Relaxed structures: Bi2O2Se

In Bi2O2Se, every Bi atom was replaced by P, As or Sb. Each began in the structure of Bi2O2Se, and the atoms and the lattice relaxed within its symmetry.

Bi2O2Se (I4/mmm), relaxed in MS2 (VASP):
{"group": "I4/mmm", "cell": {"a": 3.876, "c": 12.143}, "sites": [["Bi", "4e", 0, 0, 0.354], ["O", "4d", 0, 0.5, 0.25], ["Se", "2a", 0, 0, 0]]}

P2O2Se (I4/mmm), unstable to distortion according to a learned potential, relaxed in LDA (our DFT code):
{"group": "I4/mmm", "cell": {"a": 3.389, "c": 10.404}, "sites": [["O", "4d", 0, 0.5, 0.25], ["P", "4e", 0, 0, 0.3498], ["Se", "2a", 0, 0, 0]]}

P2O2Se (I4/mmm), unstable to distortion according to a learned potential, relaxed in BEEF-vdW (VASP):
{"group": "I4/mmm", "cell": {"a": 3.473, "c": 10.898}, "sites": [["O", "4d", 0, 0.5, 0.25], ["P", "4e", 0, 0, 0.3469], ["Se", "2a", 0, 0, 0]]}

P2O2Se (I4/mmm), unstable to distortion according to a learned potential, relaxed in MS2 (VASP):
{"group": "I4/mmm", "cell": {"a": 3.421, "c": 10.58}, "sites": [["O", "4d", 0, 0.5, 0.25], ["P", "4e", 0, 0, 0.3488], ["Se", "2a", 0, 0, 0]]}

P2O2Se (I4/mmm), unstable to distortion according to a learned potential, relaxed in HSE06 (our DFT code):
{"group": "I4/mmm", "cell": {"a": 3.4, "c": 10.575}, "sites": [["O", "4d", 0, 0.5, 0.25], ["P", "4e", 0, 0, 0.348], ["Se", "2a", 0, 0, 0]]}

As2O2Se (I4/mmm), unstable to distortion according to a learned potential, relaxed in LDA (our DFT code):
{"group": "I4/mmm", "cell": {"a": 3.533, "c": 10.899}, "sites": [["As", "4e", 0, 0, 0.3514], ["O", "4d", 0, 0.5, 0.25], ["Se", "2a", 0, 0, 0]]}

As2O2Se (I4/mmm), unstable to distortion according to a learned potential, relaxed in BEEF-vdW (VASP):
{"group": "I4/mmm", "cell": {"a": 3.633, "c": 11.384}, "sites": [["As", "4e", 0, 0, 0.3489], ["O", "4d", 0, 0.5, 0.25], ["Se", "2a", 0, 0, 0]]}

As2O2Se (I4/mmm), unstable to distortion according to a learned potential, relaxed in MS2 (VASP):
{"group": "I4/mmm", "cell": {"a": 3.563, "c": 11.002}, "sites": [["As", "4e", 0, 0, 0.3516], ["O", "4d", 0, 0.5, 0.25], ["Se", "2a", 0, 0, 0]]}

As2O2Se (I4/mmm), unstable to distortion according to a learned potential, relaxed in HSE06 (our DFT code):
{"group": "I4/mmm", "cell": {"a": 3.548, "c": 11.08}, "sites": [["As", "4e", 0, 0, 0.3497], ["O", "4d", 0, 0.5, 0.25], ["Se", "2a", 0, 0, 0]]}

Sb2O2Se (I4/mmm), unstable to distortion according to a learned potential, relaxed in r2SCAN (our DFT code):
{"group": "I4/mmm", "cell": {"a": 3.783, "c": 11.847}, "sites": [["O", "4d", 0, 0.5, 0.25], ["Sb", "4e", 0, 0, 0.3529], ["Se", "2a", 0, 0, 0]]}

Sb2O2Se (I4/mmm), unstable to distortion according to a learned potential, relaxed in LDA (our DFT code):
{"group": "I4/mmm", "cell": {"a": 3.741, "c": 11.572}, "sites": [["O", "4d", 0, 0.5, 0.25], ["Sb", "4e", 0, 0, 0.355], ["Se", "2a", 0, 0, 0]]}

Sb2O2Se (I4/mmm), unstable to distortion according to a learned potential, relaxed in BEEF-vdW (VASP):
{"group": "I4/mmm", "cell": {"a": 3.833, "c": 12.051}, "sites": [["O", "4d", 0, 0.5, 0.25], ["Sb", "4e", 0, 0, 0.3524], ["Se", "2a", 0, 0, 0]]}

Sb2O2Se (I4/mmm), unstable to distortion according to a learned potential, relaxed in MS2 (VASP):
{"group": "I4/mmm", "cell": {"a": 3.765, "c": 11.627}, "sites": [["O", "4d", 0, 0.5, 0.25], ["Sb", "4e", 0, 0, 0.3552], ["Se", "2a", 0, 0, 0]]}

Sb2O2Se (I4/mmm), unstable to distortion according to a learned potential, relaxed in HSE06 (our DFT code):
{"group": "I4/mmm", "cell": {"a": 3.766, "c": 11.763}, "sites": [["O", "4d", 0, 0.5, 0.25], ["Sb", "4e", 0, 0, 0.3533], ["Se", "2a", 0, 0, 0]]}

Sb2O2Se (I4/mmm), unstable to distortion according to a learned potential, relaxed in PBE0 (VASP):
{"group": "I4/mmm", "cell": {"a": 3.759, "c": 11.745}, "sites": [["O", "4d", 0, 0.5, 0.25], ["Sb", "4e", 0, 0, 0.3535], ["Se", "2a", 0, 0, 0]]}
